Relaxed structures: Cs2Sc2Bi2S

In Cs2Sc2Bi2S, every Cs atom was replaced by K, Rb or Tl. Each began in the structure of Cs2Sc2Bi2S, and the atoms and the lattice relaxed within its symmetry.

Cs2Sc2Bi2S (I4/mmm), relaxed in r2SCAN+rVV10:
{"group": "I4/mmm", "cell": {"a": 4.981, "c": 19.467}, "sites": [["Bi", "4e", 0, 0, 0.3991], ["Cs", "4e", 0, 0, 0.1816], ["S", "2a", 0, 0, 0], ["Sc", "4c", 0, 0.5, 0]]}

Cs2Sc2Bi2S (I4/mmm), relaxed in rVV10:
{"group": "I4/mmm", "cell": {"a": 5.023, "c": 19.556}, "sites": [["Bi", "4e", 0, 0, 0.3979], ["Cs", "4e", 0, 0, 0.1821], ["S", "2a", 0, 0, 0], ["Sc", "4c", 0, 0.5, 0]]}

K2Sc2Bi2S (I4/mmm), relaxed in rVV10:
{"group": "I4/mmm", "cell": {"a": 4.973, "c": 17.906}, "sites": [["Bi", "4e", 0, 0, 0.387], ["K", "4e", 0, 0, 0.1799], ["S", "2a", 0, 0, 0], ["Sc", "4c", 0, 0.5, 0]]}

Rb2Sc2Bi2S (I4/mmm), relaxed in r2SCAN+rVV10:
{"group": "I4/mmm", "cell": {"a": 4.96, "c": 18.545}, "sites": [["Bi", "4e", 0, 0, 0.3934], ["Rb", "4e", 0, 0, 0.1802], ["S", "2a", 0, 0, 0], ["Sc", "4c", 0, 0.5, 0]]}

Rb2Sc2Bi2S (I4/mmm), relaxed in rVV10:
{"group": "I4/mmm", "cell": {"a": 5.001, "c": 18.641}, "sites": [["Bi", "4e", 0, 0, 0.3922], ["Rb", "4e", 0, 0, 0.1809], ["S", "2a", 0, 0, 0], ["Sc", "4c", 0, 0.5, 0]]}

Tl2Sc2Bi2S (I4/mmm), unstable to distortion according to a learned potential, relaxed in rVV10:
{"group": "I4/mmm", "cell": {"a": 4.922, "c": 17.63}, "sites": [["Bi", "4e", 0, 0, 0.3842], ["S", "2a", 0, 0, 0], ["Sc", "4c", 0, 0.5, 0], ["Tl", "4e", 0, 0, 0.1864]]}

Rb2Sc2Bi2S (I4/mmm), held on the lattice of Cs2Sc2Bi2S, relaxed in r2SCAN+rVV10:
{"group": "I4/mmm", "cell": {"a": 4.982, "c": 19.473}, "sites": [["Bi", "4e", 0, 0, 0.3979], ["Rb", "4e", 0, 0, 0.1744], ["S", "2a", 0, 0, 0], ["Sc", "4c", 0, 0.5, 0]]}

Rb2Sc2Bi2S (I4/mmm), held on the lattice of Cs2Sc2Bi2S, relaxed in rVV10:
{"group": "I4/mmm", "cell": {"a": 5.023, "c": 19.567}, "sites": [["Bi", "4e", 0, 0, 0.3964], ["Rb", "4e", 0, 0, 0.1758], ["S", "2a", 0, 0, 0], ["Sc", "4c", 0, 0.5, 0]]}
